Relaxed structures: Sb4S3SeTe2

In a sheet of Sb4S3SeTe2, one Sb atom in 16 (site 3 of 4) was replaced by Sn or Pb. All runs used one cell of 40 atoms, in which the atoms and the in-plane lattice relaxed.

Sn substituting for Sb (site 3 of 4) in a sheet of Sb4S3SeTe2, 1 in 16, spin-polarized, relaxed in PBEsol:
40
Lattice="-6.9469 8.0294 0 -6.9469 -8.0294 0 0 0 19.9607" pbc="T T F"
Se -8.154 -6.042 6.523
S -4.63 -3.961 6.52
Se -8.134 -2.01 6.513
S -11.551 0 6.545
S -4.647 0 6.497
Se -8.134 2.01 6.513
S -4.63 3.961 6.52
Se -8.154 6.042 6.523
Sb -5.698 -6.011 7.923
Sb -5.735 -1.993 7.875
Sb -5.735 1.993 7.875
Sb -5.698 6.011 7.923
Sb -9.371 -4.024 8.011
Sb -9.382 0 8.037
Sb -2.407 0 8.002
Sb -9.371 4.024 8.011
S -10.454 -2.013 9.772
S -10.454 2.013 9.772
Te -6.955 -4.009 9.894
S -3.463 -1.987 9.891
Te -13.873 0 9.875
Te -6.969 0 9.918
S -3.463 1.987 9.891
Te -6.955 4.009 9.894
Sn -4.476 0 11.621
Sb -4.486 -4.002 11.704
Sb -11.416 0 11.719
Sb -4.486 4.002 11.704
Sb -8.214 -6.028 11.845
Sb -8.214 6.028 11.845
Sb -8.201 -2.011 11.888
Sb -8.201 2.011 11.888
S -2.356 0 13.195
S -9.285 -4.061 13.258
S -9.259 0 13.286
S -9.285 4.061 13.258
Te -5.714 -6.037 13.465
Te -5.749 -2.027 13.451
Te -5.749 2.027 13.451
Te -5.714 6.037 13.465

Pb substituting for Sb (site 3 of 4) in a sheet of Sb4S3SeTe2, 1 in 16, relaxed in PBEsol:
40
Lattice="-6.9739 8.0025 0 -6.9739 -8.0025 0 0 0 19.9607" pbc="T T F"
Se -8.159 -5.974 6.493
S -4.64 -4.094 6.519
Se -8.167 -1.961 6.495
S -11.669 0 6.474
Se -8.167 1.961 6.495
S -4.64 4.094 6.519
Se -8.159 5.974 6.493
S -4.628 0 6.568
Sb -5.744 -6.028 7.863
Sb -5.744 6.028 7.863
Sb -9.401 -3.99 7.981
Sb -5.721 -2.022 7.963
Sb -9.342 0 7.963
Sb -2.468 0 8.003
Sb -5.721 2.022 7.963
Sb -9.401 3.99 7.981
S -3.528 -2.032 9.686
S -3.528 2.032 9.686
Te -7.005 -4.038 9.898
S -10.475 -2.009 9.851
Te -6.978 0 9.872
Te -0.054 0 9.921
S -10.475 2.009 9.851
Te -7.005 4.038 9.898
Sb -11.444 0 11.535
Sb -4.532 -3.982 11.684
Sb -4.532 3.982 11.684
Pb -4.458 0 11.803
Sb -8.233 -2.046 11.863
Sb -8.233 2.046 11.863
Sb -8.204 -6.063 11.977
Sb -8.204 6.063 11.977
S -9.379 0 13.167
S -9.368 -3.997 13.257
S -9.368 3.997 13.257
Te -5.689 -6.031 13.415
Te -5.689 6.031 13.415
Te -5.879 -2.129 13.547
S -2.075 0 13.474
Te -5.879 2.129 13.547
